Relaxed structures: GaP

The crystal structure of GaP was changed from zinc blende to WC type, rocksalt, P42/mnm or wurtzite. The composition was held, and the atoms and the lattice relaxed within each structure's symmetry.

GaP (P-6m2), unstable to distortion according to a learned potential, relaxed in r2SCAN (VASP):
{"group": "P-6m2", "cell": {"a": 3.596, "c": 3.108}, "sites": [["Ga", "1a", 0, 0, 0], ["P", "1d", "1/3", "2/3", 0.5]]}

GaP (P-6m2), unstable to distortion according to a learned potential, relaxed in LDA (Quantum ESPRESSO):
{"group": "P-6m2", "cell": {"a": 3.524, "c": 3.098}, "sites": [["Ga", "1a", 0, 0, 0], ["P", "1d", "1/3", "2/3", 0.5]]}

GaP (Fm-3m), relaxed in LDA (Quantum ESPRESSO):
{"group": "Fm-3m", "cell": {"a": 5.052}, "sites": [["Ga", "4a", 0, 0, 0], ["P", "4b", 0, 0, 0.5]]}

GaP (P42/mnm), relaxed in LDA (Quantum ESPRESSO):
{"group": "P4_2/mnm", "cell": {"a": 6.584, "c": 3.816}, "sites": [["Ga", "4f", 0.1762, 0.1762, 0], ["P", "4g", 0.1827, 0.8173, 0]]}
